Relaxed structures: Sn3SiO8

In Sn3SiO8, a fraction x of the Sn atoms was replaced by Hf. Every composition used one cell of 12 atoms with 3 of these sites, and the atoms and the lattice relaxed.

Sn3SiO8 (Immm), relaxed in r2SCAN (VASP):
{"group": "Immm", "cell": {"a": 6.151, "b": 6.546, "c": 6.565}, "sites": [["O", "4i", 0, 0, 0.3007], ["O", "4j", 0, 0.5, 0.2083], ["O", "8n", 0.2199, 0.3175, 0.5], ["Si", "2b", 0, 0.5, 0.5], ["Sn", "2a", 0, 0, 0], ["Sn", "4f", 0.2497, 0, 0.5]]}

Hf2SnSiO8 (Imm2), relaxed in r2SCAN (VASP):
{"group": "Imm2", "cell": {"a": 6.542, "b": 6.636, "c": 6.168}, "sites": [["Hf", "2a", 0, 0, 0.0005], ["Hf", "2b", 0, 0.5, 0.7485], ["O", "4c", 0.1819, 0.5, 0.0302], ["O", "4c", 0.1841, 0.5, 0.4666], ["O", "4d", 0, 0.1995, 0.75], ["O", "4d", 0, 0.2103, 0.2509], ["Si", "2b", 0, 0.5, 0.253], ["Sn", "2a", 0, 0, 0.5025]]}
